LiVF6 (P21/c)

The starting structure is Materials Project mp-753604.

Method
VASP relaxed the atoms and the lattice in PBE+U, with PBE PAW potentials (Li_sv, F, V_pv), a 520 eV cutoff, Gaussian smearing of 0.05 eV, U = 3.25 eV on V d and 5×4×3 k-points along the computed cell's own vectors. r2SCAN was run once at that geometry, with no U, from the same starting spins. The spins are collinear and spin–orbit coupling is left out, so no moment has an orbital part. An atom's moment is the part within a sphere round it, so the atoms' moments needn't add up to the cell's.

Computing times, on virtual CPUs of a shared server
Method | k-points | Work | Runs | Total CPU time
PBE+U (VASP) | 5×4×3 | 1 cell of 16 atoms, relaxed | 5 | 64 min
r2SCAN (VASP) | 5×4×3 | 1 cell of 16 atoms, fixed geometry | 1 | 55 min
A total includes any relaxation, mostly from another method's geometry, and further runs for band edges, spin states, other properties or references, whose cells and meshes can differ.

The PBE+U formation energy is against the pure elements, each relaxed by the same method but with no U on V. It includes the fitted corrections of Wang et al. (2021) that the Materials Project uses: −0.462 eV for each F and −1.700 eV for each V. In a test on known compounds, such values lay typically 0.05 eV per atom from measured enthalpies, and over 0.18 in one case of ten. It doesn't show whether the crystal is stable against other compounds.

Structure
The crystal is monoclinic (P21/c). Its 16-atom cell in extended XYZ format, in Å:
16
Lattice="5.355 0 0.0012 0 5.4276 0 -5.3563 0 7.6235" pbc="T T T"
Li -0.001 0 3.812
Li 2.678 2.714 0.001
F -0.313 0.035 1.787
F -1.1 1.428 7.404
F -1.268 1.594 4.037
F -1.412 4.308 7.4
F -1.58 4.141 4.033
F 2.99 2.749 2.026
F -2.992 2.679 5.599
F 1.578 1.286 3.592
F 1.411 1.12 0.225
F 1.266 3.834 3.588
F 1.099 4 0.221
F 0.312 5.393 5.837
V 0 0 0
V -2.678 2.714 3.812

Spin moments in μB, in the same order of atoms:
PBE+U: 0.00 0.00 0.00 0.00 0.00 0.00 0.00 0.00 0.00 0.00 0.00 0.00 0.00 0.00 0.00 0.00
r2SCAN: 0.00 0.00 0.00 0.00 0.00 0.00 0.00 0.00 0.00 0.00 0.00 0.00 0.00 0.00 0.00 0.00

Results
Net spin moment of the 16-atom cell: PBE+U gives 0.00 μB, r2SCAN gives 0.00 μB
Formation energy: PBE+U gives −2.989 eV/atom
Volume: PBE+U gives 13.85 Å³ per atom

In PBE+U the state given has no atom with a moment of 0.1 μB or more, and a gap at the computed k-points. Its spins started with sizes of 3 μB on V. The crystal was first relaxed from a start with parallel spins, and one other pattern of signs was then tried at that geometry. That ended with much the same moments as the first. An order that wasn't tried may lie lower. The relaxation kept the symmetry of the atoms and their starting spins. Any distortions of under 0.02 Å were then averaged out.